MgAu2Sn (Pm)

The starting structure is a calculated one from the Alexandria database (agm003613730).

Structure relaxed by r2SCAN in our DFT code. Relaxed separately: PBEsol (our DFT code).

Computing times, on virtual CPUs of a shared AMD EPYC server
Method | k-points | One run
r2SCAN (our DFT code) | 11×9×7 | 1.8 min on 1 CPU
r2SCAN (VASP) | 11×9×7 | not given
PBEsol (our DFT code) | 11×9×7 | 69 s on 1 CPU
revTPSS (VASP) | 11×9×7 | not given
rMS-RPBEl (VASP) | 11×9×7 | not given
HSE06 (our DFT code) | 9×7×6 | 64 s on 4 CPUs
HSE12 (our DFT code) | 9×7×6 | 72 s on 4 CPUs
One run is the wall time to compute the 4-atom cell from scratch, at fixed geometry with those k-points, plus any analysis of its bands, orbitals and charges, which differs between methods.

The plasma energy is the unscreened one, from the bands' slopes on the Fermi surface, which was sampled on a fine grid of its own, and not on the k-mesh. It is not the plasmon's energy, which is shifted by transitions between bands. Among metals that have been measured, Drude fits to optical data mostly come within 10% of such values for simple and noble metals. They are up to about 40% lower for transition metals and their compounds, and lower still for strongly correlated ones. The mean over directions is a root mean square. Spin-orbit coupling can matter with Au: in tests on metals with 5d elements, it lowered the plasma energy by 5% typically and 17% at most. The product ρλ of resistivity and mean free path follows from the Fermi surface alone, which was sampled on a fine grid of its own, and not on the k-mesh. It assumes one mean free path λ for all electrons, and gives neither ρ nor λ by itself. The smaller it is, the less resistivity a thin film's or wire's surfaces add. As a guide to real films it is rough: among metals that have been measured, fits to resistivity against thickness match it for some, and are larger for most, at times tenfold. The mean over directions is a harmonic one. Spin-orbit coupling can matter with Au: in tests on W and Pt, it raised ρλ by 10 to 25%.

The crystal is monoclinic (Pm). Its primitive cell in JSON:
{"lattice_angstrom": [[3.5221, 0.0, -0.014], [0.0, 4.2883, 0.0], [-1.5234, 0.0, 5.3489]], "species": ["Mg", "Sn", "Au", "Au"], "fractional": [[0.0009, 0.0, 0.9994], [0.7087, 0.5, 0.3971], [0.2623, 0.0, 0.5363], [0.4583, 0.5, 0.8869]]}

At 0 K, PBEsol finds an imaginary vibration in a supercell of 96 atoms, which may only come from too few k-points. The machine-learned potential SevenNet-l3i5 relaxes the crystal into a higher symmetry, or very nearly so.

Property | Method and value
Formation energy (eV/atom) | r2SCAN gives −0.322, PBEsol gives −0.365
Volume per atom (Å³) | r2SCAN gives 20.17, PBEsol gives 19.77
Drude plasma energy (mean over directions), in eV | r2SCAN gives 6.88, PBEsol gives 6.76
Resistivity times mean free path, ρλ (mean over directions), in 10⁻¹⁶ Ω m² | r2SCAN gives 11.5, PBEsol gives 11.4

It has no band gap in r2SCAN. It has none in HSE06 or HSE12 either.